Relaxed structures: BaWO4

Biaxial strain was applied to BaWO4 in the (001) plane. Positive strain is tensile. The atoms and the rest of the lattice relaxed, so that the only stress is the imposed one.

BaWO4 (I41/a), relaxed in optB88-vdW (SIESTA):
{"group": "I4_1/a", "origin": 2, "cell": {"a": 5.621, "c": 12.73}, "sites": [["Ba", "4b", 0, 0.25, 0.625], ["O", "16f", 0.1276, 0.4836, 0.2042], ["W", "4a", 0, 0.25, 0.125]]}

BaWO4 (I41/a), -1% biaxial strain in the (001) plane, relaxed in r2SCAN (our DFT code):
{"group": "I4_1/a", "origin": 2, "cell": {"a": 5.588, "c": 12.816}, "sites": [["Ba", "4b", 0, 0.25, 0.625], ["O", "16f", 0.1244, 0.4829, 0.2031], ["W", "4a", 0, 0.25, 0.125]]}

BaWO4 (I41/a), -1% biaxial strain in the (001) plane, relaxed in PBEsol (our DFT code):
{"group": "I4_1/a", "origin": 2, "cell": {"a": 5.55, "c": 12.688}, "sites": [["Ba", "4b", 0, 0.25, 0.625], ["O", "16f", 0.128, 0.4836, 0.2039], ["W", "4a", 0, 0.25, 0.125]]}

BaWO4 (I41/a), -1% biaxial strain in the (001) plane, relaxed in optB88-vdW (SIESTA):
{"group": "I4_1/a", "origin": 2, "cell": {"a": 5.565, "c": 12.881}, "sites": [["Ba", "4b", 0, 0.25, 0.625], ["O", "16f", 0.1261, 0.4865, 0.2036], ["W", "4a", 0, 0.25, 0.125]]}

BaWO4 (I41/a), -2% biaxial strain in the (001) plane, relaxed in r2SCAN (our DFT code):
{"group": "I4_1/a", "origin": 2, "cell": {"a": 5.531, "c": 12.955}, "sites": [["Ba", "4b", 0, 0.25, 0.625], ["O", "16f", 0.1233, 0.4855, 0.2025], ["W", "4a", 0, 0.25, 0.125]]}

BaWO4 (I41/a), -2% biaxial strain in the (001) plane, relaxed in PBEsol (our DFT code):
{"group": "I4_1/a", "origin": 2, "cell": {"a": 5.494, "c": 12.829}, "sites": [["Ba", "4b", 0, 0.25, 0.625], ["O", "16f", 0.1269, 0.4864, 0.2034], ["W", "4a", 0, 0.25, 0.125]]}

BaWO4 (I41/a), -2% biaxial strain in the (001) plane, relaxed in optB88-vdW (SIESTA):
{"group": "I4_1/a", "origin": 2, "cell": {"a": 5.508, "c": 13.031}, "sites": [["Ba", "4b", 0, 0.25, 0.625], ["O", "16f", 0.1242, 0.4894, 0.2031], ["W", "4a", 0, 0.25, 0.125]]}

BaWO4 (I41/a), -3% biaxial strain in the (001) plane, relaxed in r2SCAN (our DFT code):
{"group": "I4_1/a", "origin": 2, "cell": {"a": 5.475, "c": 13.099}, "sites": [["Ba", "4b", 0, 0.25, 0.625], ["O", "16f", 0.1217, 0.4884, 0.202], ["W", "4a", 0, 0.25, 0.125]]}

BaWO4 (I41/a), -3% biaxial strain in the (001) plane, relaxed in PBEsol (our DFT code):
{"group": "I4_1/a", "origin": 2, "cell": {"a": 5.438, "c": 12.975}, "sites": [["Ba", "4b", 0, 0.25, 0.625], ["O", "16f", 0.1252, 0.4893, 0.2029], ["W", "4a", 0, 0.25, 0.125]]}

BaWO4 (I41/a), -3% biaxial strain in the (001) plane, relaxed in optB88-vdW (SIESTA):
{"group": "I4_1/a", "origin": 2, "cell": {"a": 5.452, "c": 13.18}, "sites": [["Ba", "4b", 0, 0.25, 0.625], ["O", "16f", 0.1223, 0.4923, 0.2027], ["W", "4a", 0, 0.25, 0.125]]}

BaWO4 (I41/a), -3% biaxial strain in the (001) plane, other dimensions held, relaxed in r2SCAN (our DFT code):
{"group": "I4_1/a", "origin": 2, "cell": {"a": 5.475, "c": 12.683}, "sites": [["Ba", "4b", 0, 0.25, 0.625], ["O", "16f", 0.1292, 0.4844, 0.2043], ["W", "4a", 0, 0.25, 0.125]]}

BaWO4 (I41/a), -3% biaxial strain in the (001) plane, other dimensions held, relaxed in PBEsol (our DFT code):
{"group": "I4_1/a", "origin": 2, "cell": {"a": 5.438, "c": 12.553}, "sites": [["Ba", "4b", 0, 0.25, 0.625], ["O", "16f", 0.1332, 0.4848, 0.2053], ["W", "4a", 0, 0.25, 0.125]]}

BaWO4 (I41/a), -3% biaxial strain in the (001) plane, other dimensions held, relaxed in optB88-vdW (SIESTA):
{"group": "I4_1/a", "origin": 2, "cell": {"a": 5.452, "c": 12.731}, "sites": [["Ba", "4b", 0, 0.25, 0.625], ["O", "16f", 0.1311, 0.4875, 0.2051], ["W", "4a", 0, 0.25, 0.125]]}
